MnFeCo2Ni4 (C2/m)

The starting structure is that of Ni3Fe (Pm-3m), with 1/2 of the Fe replaced by Mn and 1/3 of the Ni replaced by Co in one ordered arrangement.

The geometry is from PBEsol (VASP, 500 eV cutoff) under symmetry constraints. Values from the machine-learned potential PET-OMat-S follow a separate relaxation.

Computing times, on virtual CPUs of a shared server
Method | k-points | One run
PBEsol (VASP) | 10×10×10 | 4.2 min on 16 CPUs
PET-OMat-S | n/a | under 1 s on 1 CPU
One run is the wall time to compute the 8-atom cell from scratch, at fixed geometry with those k-points, plus any analysis of its bands, orbitals and charges, which differs between methods.

The density of states is a broadened average over interpolated bands, and can be 20% or more from the value at the Fermi level itself. The formation energy's elemental references include antiferromagnetic fcc Mn. The spins were started parallel, and another order may lie lower. The k-mesh alone can make changes of about 3% in the density of states, so its trend here is hardly resolved.

Formation energy (eV/atom): PBEsol gives −0.031, PET-OMat-S gives −0.054
Spin moment per atom (μB): PBEsol gives 1.31
Volume per atom (Å³): PBEsol gives 10.62, PET-OMat-S gives 11.11
Bulk modulus (GPa): PET-OMat-S gives 183
Density of states at E_F (states/eV per atom): PBEsol gives 1.06

It has no band gap in PBEsol, and the states at the Fermi level are mainly Ni d and Co d.

At 0 K, PET-OMat-S finds no imaginary vibration in a supercell of 64 atoms.

The crystal is monoclinic (C2/m). Its primitive cell in JSON:
{"lattice_angstrom": [[-2.4822, 2.4616, 3.4836], [-2.4822, -2.4616, 3.4836], [4.9522, 0.0, -0.0003]], "species": ["Mn", "Fe", "Co", "Co", "Ni", "Ni", "Ni", "Ni"], "fractional": [[0.0, 0.0, 0.0], [0.5, 0.5, 0.5], [0.5, 0.0, 0.5], [0.0, 0.5, 0.5], [0.5, 0.5, 0.0], [0.5, 0.0, 0.0], [0.0, 0.5, 0.0], [0.0, 0.0, 0.5]]}